Relaxed structures: Ag4TeO5

In Ag4TeO5, every Ag atom was replaced by Li, Na or Au. Each began in the structure of Ag4TeO5, and the atoms and the lattice relaxed within its symmetry.

Ag4TeO5 (I4), unstable to distortion according to a learned potential, relaxed in PBEsol:
{"group": "I4", "cell": {"a": 7.133, "c": 5.263}, "sites": [["Ag", "8c", 0.045, 0.3204, 0.0046], ["O", "2a", 0, 0, 0.1406], ["O", "8c", 0.1433, 0.2279, 0.5658], ["Te", "2a", 0, 0, 0.4999]]}

Li4TeO5 (I4/m), relaxed in PBEsol:
{"group": "I4/m", "cell": {"a": 6.766, "c": 4.029}, "sites": [["Li", "8h", 0.1129, 0.3115, 0], ["O", "2a", 0, 0, 0], ["O", "8h", 0.082, 0.2699, 0.5], ["Te", "2b", 0, 0, 0.5]]}

Na4TeO5 (I4), relaxed in PBEsol:
{"group": "I4", "cell": {"a": 7.324, "c": 4.799}, "sites": [["Na", "8c", 0.1008, 0.2985, 0.0334], ["O", "2a", 0, 0, 0.0999], ["O", "8c", 0.0755, 0.2485, 0.5488], ["Te", "2a", 0, 0, 0.4934]]}

Au4TeO5 (I4mm), unstable to distortion according to a learned potential, relaxed in PBEsol:
{"group": "I4mm", "cell": {"a": 7.002, "c": 6.176}, "sites": [["Au", "8d", 0, 0.3132, 0.9754], ["O", "2a", 0, 0, 0.7882], ["O", "8c", 0.213, 0.213, 0.4791], ["Te", "2a", 0, 0, 0.4718]]}

Na4TeO5 (I4), held on the lattice of Ag4TeO5, relaxed in r2SCAN:
{"group": "I4", "cell": {"a": 7.236, "c": 5.249}, "sites": [["Na", "8c", 0.0943, 0.2978, 0.0179], ["O", "2a", 0, 0, 0.1349], ["O", "8c", 0.0775, 0.2489, 0.556], ["Te", "2a", 0, 0, 0.4912]]}

Na4TeO5 (I4), held on the lattice of Ag4TeO5, relaxed in PBEsol:
{"group": "I4", "cell": {"a": 7.133, "c": 5.262}, "sites": [["Na", "8c", 0.0897, 0.2989, 0.0151], ["O", "2a", 0, 0, 0.1355], ["O", "8c", 0.0798, 0.2526, 0.5584], ["Te", "2a", 0, 0, 0.4924]]}
